Relaxed structures: BN

In a sheet of BN, every B atom was replaced by Al or Ga. Each began in the structure of BN, and the atoms and the in-plane lattice relaxed within its symmetry.

A sheet of GaN, relaxed in rSCAN (GPAW):
2
Lattice="1.6177 2.7973 0 -3.2314 0.0023 0 0 0 13" pbc="T T F"
Ga 0 0 6.5
N -1.615 0.934 6.5
